Relaxed structures: WMoS4

One point defect at a time was put into a sheet of WMoS4: S-on-W antisite; Mo vacancy; S-on-Mo antisite. The perfect cell has 24 atoms. Its lattice was held, and the atoms relaxed.

A sheet of WMoS4, relaxed in HSE06 (VASP):
24
Lattice="-5.4617 6.3065 0 -5.4617 -6.3065 0 0 0 16.1425" pbc="T T F"
S -7.278 -3.941 6.521
S -4.547 -2.366 6.521
S -7.286 -0.789 6.521
S -1.824 -0.789 6.521
S -10.017 0.789 6.521
S -4.555 0.789 6.521
S -7.278 2.366 6.521
S -4.547 3.941 6.521
Mo -3.635 -3.939 8.071
Mo -6.366 -2.367 8.071
W -9.109 -0.791 8.071
W -3.647 -0.791 8.071
W -6.378 0.791 8.071
W -0.916 0.791 8.071
Mo -3.635 2.367 8.071
Mo -6.366 3.939 8.071
S -7.278 -3.941 9.622
S -4.547 -2.366 9.622
S -7.286 -0.789 9.622
S -1.824 -0.789 9.622
S -10.017 0.789 9.622
S -4.555 0.789 9.622
S -7.278 2.366 9.622
S -4.547 3.941 9.622

A sheet of WMoS4, relaxed in PBEsol (Quantum ESPRESSO):
24
Lattice="-5.4425 6.2842 0 -5.4425 -6.2842 0 0 0 16.1425" pbc="T T F"
S -7.254 -3.925 6.509
S -4.533 -2.359 6.509
S -7.258 -0.788 6.508
S -1.816 -0.788 6.508
S -9.979 0.788 6.508
S -4.537 0.788 6.508
S -7.254 2.359 6.509
S -4.533 3.925 6.509
Mo -3.623 -3.926 8.071
Mo -6.345 -2.359 8.071
W -9.075 -0.788 8.071
W -3.633 -0.788 8.071
W -6.354 0.788 8.071
W -0.911 0.788 8.071
Mo -3.623 2.359 8.071
Mo -6.345 3.926 8.071
S -7.254 -3.925 9.634
S -4.533 -2.359 9.634
S -7.258 -0.788 9.635
S -1.816 -0.788 9.635
S -9.979 0.788 9.635
S -4.537 0.788 9.635
S -7.254 2.359 9.634
S -4.533 3.925 9.634

A sheet of WMoS4, relaxed in SCAN+rVV10 (VASP):
24
Lattice="-5.483 6.3288 0 -5.483 -6.3288 0 0 0 16.1425" pbc="T T F"
S -7.304 -3.959 6.516
S -4.562 -2.369 6.516
S -7.316 -0.787 6.518
S -1.833 -0.787 6.518
S -10.057 0.787 6.518
S -4.574 0.787 6.518
S -7.304 2.369 6.516
S -4.562 3.959 6.516
Mo -3.652 -3.955 8.071
Mo -6.393 -2.374 8.071
W -9.144 -0.792 8.071
W -3.661 -0.792 8.071
W -6.402 0.792 8.071
W -0.919 0.792 8.071
Mo -3.652 2.374 8.071
Mo -6.393 3.955 8.071
S -7.304 -3.959 9.627
S -4.562 -2.369 9.627
S -7.316 -0.787 9.624
S -1.833 -0.787 9.624
S -10.057 0.787 9.624
S -4.574 0.787 9.624
S -7.304 2.369 9.627
S -4.562 3.959 9.627

A neutral S-on-W antisite in a sheet of WMoS4, 24-atom cell, relaxed in HSE06 (VASP):
24
Lattice="-5.4617 6.3065 0 -5.4617 -6.3065 0 0 0 16.1425" pbc="T T F"
S -7.23 -3.97 6.506
S -4.538 -2.313 6.524
S -7.282 -0.88 6.533
S -1.771 -0.77 6.505
S -9.986 0.79 6.511
S -4.455 0.791 6.549
S -7.268 2.439 6.545
S -4.53 3.897 6.518
Mo -3.652 -3.881 8.071
Mo -6.348 -2.417 8.071
W -9.12 -0.847 8.071
W -3.581 -0.747 8.071
S -7.111 0.811 8.071
W -0.878 0.785 8.071
Mo -3.57 2.34 8.071
Mo -6.333 3.988 8.071
S -7.23 -3.97 9.637
S -4.538 -2.313 9.618
S -7.282 -0.88 9.61
S -1.771 -0.77 9.638
S -9.986 0.79 9.632
S -4.455 0.791 9.593
S -7.268 2.439 9.597
S -4.53 3.897 9.624

A neutral S-on-W antisite in a sheet of WMoS4, 24-atom cell, relaxed in PBEsol (Quantum ESPRESSO):
24
Lattice="-5.4425 6.2842 0 -5.4425 -6.2842 0 0 0 16.1425" pbc="T T F"
S -7.21 -3.952 6.494
S -4.516 -2.316 6.509
S -7.251 -0.876 6.515
S -1.77 -0.766 6.492
S -9.945 0.787 6.501
S -4.462 0.789 6.543
S -7.243 2.439 6.52
S -4.514 3.886 6.504
Mo -3.634 -3.874 8.071
Mo -6.314 -2.41 8.071
W -9.086 -0.843 8.071
W -3.576 -0.75 8.071
S -7.058 0.799 8.071
W -0.876 0.785 8.071
Mo -3.565 2.332 8.071
Mo -6.309 3.977 8.071
S -7.21 -3.952 9.649
S -4.516 -2.316 9.634
S -7.251 -0.876 9.628
S -9.945 0.787 9.642
S -4.462 0.789 9.599
S -7.243 2.439 9.622
S -4.514 3.886 9.639
S -1.77 -0.766 9.65

A neutral S-on-W antisite in a sheet of WMoS4, 24-atom cell, relaxed in r2SCAN (VASP):
24
Lattice="-5.5153 6.3688 0 -5.5153 -6.3688 0 0 0 16.1425" pbc="T T F"
S -7.295 -4.01 6.502
S -4.579 -2.331 6.52
S -7.363 -0.895 6.517
S -1.789 -0.773 6.503
S -10.083 0.793 6.508
S -4.49 0.796 6.534
S -7.347 2.475 6.524
S -4.575 3.932 6.515
Mo -3.685 -3.917 8.071
Mo -6.408 -2.438 8.071
W -9.209 -0.862 8.071
W -3.616 -0.748 8.071
S -7.192 0.815 8.071
W -0.883 0.793 8.071
Mo -3.603 2.354 8.071
Mo -6.399 4.027 8.071
S -7.295 -4.01 9.64
S -4.579 -2.331 9.623
S -7.363 -0.895 9.626
S -1.789 -0.773 9.64
S -10.083 0.793 9.634
S -4.49 0.796 9.609
S -7.347 2.475 9.619
S -4.575 3.932 9.628

A neutral S-on-W antisite in a sheet of WMoS4, 24-atom cell, relaxed in SCAN+rVV10 (VASP):
24
Lattice="-5.483 6.3288 0 -5.483 -6.3288 0 0 0 16.1425" pbc="T T F"
S -7.253 -3.985 6.5
S -4.552 -2.316 6.518
S -7.319 -0.891 6.516
S -1.778 -0.766 6.502
S -10.022 0.787 6.511
S -4.475 0.79 6.541
S -7.303 2.46 6.523
S -4.548 3.909 6.513
Mo -3.665 -3.891 8.071
Mo -6.367 -2.426 8.071
W -9.153 -0.856 8.071
W -3.594 -0.747 8.071
S -7.145 0.808 8.071
W -0.878 0.789 8.071
Mo -3.582 2.342 8.071
Mo -6.358 4.006 8.071
S -7.253 -3.985 9.643
S -4.552 -2.316 9.625
S -7.319 -0.891 9.627
S -1.778 -0.766 9.641
S -10.022 0.787 9.631
S -4.475 0.79 9.602
S -7.303 2.46 9.62
S -4.548 3.909 9.63

A neutral Mo vacancy in a sheet of WMoS4, 24-atom cell, relaxed in HSE06 (VASP):
23
Lattice="-5.4617 6.3065 0 -5.4617 -6.3065 0 0 0 16.1425" pbc="T T F"
S -7.238 -3.915 6.518
S -4.486 -2.366 6.533
S -7.244 -0.81 6.523
S -1.898 -0.709 6.501
S -10.058 0.704 6.545
S -4.589 0.875 6.54
S -7.363 2.276 6.493
S -4.473 3.938 6.504
Mo -3.629 -4.008 8.071
Mo -6.313 -2.366 8.071
W -9.066 -0.867 8.071
W -3.637 -0.72 8.071
W -6.439 0.813 8.071
W -0.977 0.785 8.071
Mo -3.59 2.433 8.071
S -7.238 -3.915 9.625
S -4.486 -2.366 9.61
S -7.244 -0.81 9.619
S -1.898 -0.709 9.642
S -10.058 0.704 9.598
S -4.589 0.875 9.602
S -4.473 3.938 9.638
S -7.363 2.276 9.65

A neutral Mo vacancy in a sheet of WMoS4, 24-atom cell, relaxed in PBEsol (Quantum ESPRESSO):
23
Lattice="-5.4425 6.2842 0 -5.4425 -6.2842 0 0 0 16.1425" pbc="T T F"
S -7.23 -3.916 6.514
S -4.496 -2.359 6.514
S -7.232 -0.793 6.518
S -1.855 -0.75 6.498
S -10.005 0.738 6.525
S -4.556 0.838 6.522
S -7.301 2.314 6.493
S -4.503 3.925 6.505
Mo -3.607 -3.959 8.071
Mo -6.309 -2.358 8.071
W -9.064 -0.843 8.071
W -3.613 -0.753 8.071
W -6.391 0.827 8.071
W -0.95 0.763 8.071
Mo -3.609 2.405 8.071
S -7.23 -3.916 9.629
S -4.496 -2.359 9.629
S -7.232 -0.793 9.625
S -1.855 -0.75 9.645
S -10.005 0.738 9.618
S -4.556 0.838 9.621
S -7.301 2.314 9.65
S -4.503 3.925 9.638

A neutral Mo vacancy in a sheet of WMoS4, 24-atom cell, relaxed in r2SCAN (VASP):
23
Lattice="-5.5153 6.3688 0 -5.5153 -6.3688 0 0 0 16.1425" pbc="T T F"
S -7.309 -3.959 6.516
S -4.531 -2.386 6.527
S -7.318 -0.814 6.522
S -1.915 -0.719 6.495
S -10.157 0.714 6.542
S -4.635 0.876 6.537
S -7.428 2.302 6.486
S -4.518 3.981 6.496
Mo -3.658 -4.042 8.071
Mo -6.375 -2.389 8.071
W -9.162 -0.876 8.071
W -3.669 -0.731 8.071
W -6.501 0.826 8.071
W -0.986 0.784 8.071
Mo -3.634 2.458 8.071
S -7.309 -3.959 9.626
S -4.531 -2.386 9.616
S -7.318 -0.814 9.62
S -1.915 -0.719 9.647
S -10.157 0.714 9.601
S -4.635 0.876 9.605
S -4.518 3.981 9.647
S -7.428 2.302 9.656

A neutral Mo vacancy in a sheet of WMoS4, 24-atom cell, relaxed in SCAN+rVV10 (VASP):
23
Lattice="-5.483 6.3288 0 -5.483 -6.3288 0 0 0 16.1425" pbc="T T F"
S -7.264 -3.934 6.515
S -4.5 -2.37 6.528
S -7.276 -0.81 6.524
S -1.905 -0.715 6.494
S -10.097 0.707 6.54
S -4.608 0.873 6.536
S -7.378 2.288 6.481
S -4.507 3.957 6.497
Mo -3.633 -4.019 8.071
Mo -6.335 -2.374 8.071
W -9.112 -0.871 8.071
W -3.65 -0.723 8.071
W -6.46 0.82 8.071
W -0.978 0.78 8.071
Mo -3.614 2.443 8.071
S -7.264 -3.934 9.627
S -4.5 -2.37 9.615
S -7.276 -0.81 9.618
S -1.905 -0.715 9.648
S -10.097 0.707 9.602
S -4.608 0.873 9.606
S -4.507 3.957 9.646
S -7.378 2.288 9.662

A neutral S-on-Mo antisite in a sheet of WMoS4, 24-atom cell, relaxed in HSE06 (VASP):
24
Lattice="-5.4617 6.3065 0 -5.4617 -6.3065 0 0 0 16.1425" pbc="T T F"
S -7.278 -3.89 6.507
S -4.544 -2.336 6.526
S -7.254 -0.777 6.496
S -1.887 -0.705 6.549
S -10.072 0.763 6.53
S -4.574 0.836 6.506
S -7.363 2.349 6.542
S -4.479 4.004 6.527
Mo -3.718 -3.959 8.071
Mo -6.362 -2.336 8.071
W -9.048 -0.757 8.071
W -3.672 -0.74 8.071
W -6.4 0.772 8.071
W -0.99 0.828 8.071
Mo -3.6 2.401 8.071
S -6.025 3.306 8.071
S -7.278 -3.89 9.636
S -4.544 -2.336 9.617
S -7.254 -0.777 9.647
S -1.887 -0.705 9.594
S -10.072 0.763 9.612
S -4.574 0.836 9.636
S -7.363 2.349 9.6
S -4.479 4.004 9.616

A neutral S-on-Mo antisite in a sheet of WMoS4, 24-atom cell, relaxed in PBEsol (Quantum ESPRESSO):
24
Lattice="-5.4425 6.2842 0 -5.4425 -6.2842 0 0 0 16.1425" pbc="T T F"
S -7.252 -3.879 6.495
S -4.531 -2.327 6.513
S -7.234 -0.776 6.482
S -1.867 -0.723 6.542
S -10.032 0.771 6.512
S -4.558 0.836 6.495
S -7.345 2.333 6.516
S -4.467 3.988 6.511
Mo -3.707 -3.942 8.071
Mo -6.343 -2.326 8.071
W -9.023 -0.74 8.071
W -3.651 -0.736 8.071
W -6.379 0.771 8.071
W -0.973 0.82 8.071
Mo -3.586 2.39 8.071
S -6.004 3.318 8.071
S -7.252 -3.879 9.648
S -4.531 -2.327 9.63
S -1.867 -0.723 9.601
S -10.032 0.771 9.631
S -4.558 0.836 9.648
S -7.345 2.333 9.627
S -4.467 3.988 9.632
S -7.234 -0.776 9.661

A neutral S-on-Mo antisite in a sheet of WMoS4, 24-atom cell, relaxed in r2SCAN (VASP):
24
Lattice="-5.5153 6.3688 0 -5.5153 -6.3688 0 0 0 16.1425" pbc="T T F"
S -7.344 -3.93 6.502
S -4.579 -2.356 6.523
S -7.328 -0.785 6.492
S -1.913 -0.703 6.536
S -10.175 0.767 6.526
S -4.624 0.846 6.505
S -7.445 2.357 6.522
S -4.518 4.046 6.514
Mo -3.753 -4.007 8.071
Mo -6.42 -2.357 8.071
W -9.139 -0.762 8.071
W -3.701 -0.737 8.071
W -6.471 0.781 8.071
W -0.999 0.834 8.071
Mo -3.63 2.429 8.071
S -6.073 3.331 8.071
S -7.344 -3.93 9.641
S -4.579 -2.356 9.619
S -1.913 -0.703 9.607
S -10.175 0.767 9.616
S -4.624 0.846 9.638
S -7.445 2.357 9.621
S -4.518 4.046 9.628
S -7.328 -0.785 9.651

A neutral S-on-Mo antisite in a sheet of WMoS4, 24-atom cell, relaxed in SCAN+rVV10 (VASP):
24
Lattice="-5.483 6.3288 0 -5.483 -6.3288 0 0 0 16.1425" pbc="T T F"
S -7.3 -3.903 6.5
S -4.553 -2.338 6.524
S -7.286 -0.779 6.487
S -1.897 -0.704 6.541
S -10.116 0.761 6.527
S -4.598 0.839 6.508
S -7.403 2.34 6.522
S -4.49 4.023 6.513
Mo -3.735 -3.983 8.071
Mo -6.385 -2.34 8.071
W -9.082 -0.754 8.071
W -3.678 -0.732 8.071
W -6.435 0.772 8.071
W -0.993 0.83 8.071
Mo -3.608 2.416 8.071
S -6.039 3.315 8.071
S -7.3 -3.903 9.643
S -4.553 -2.338 9.618
S -1.897 -0.704 9.602
S -10.116 0.761 9.616
S -4.598 0.839 9.635
S -7.403 2.34 9.621
S -4.49 4.023 9.63
S -7.286 -0.779 9.656
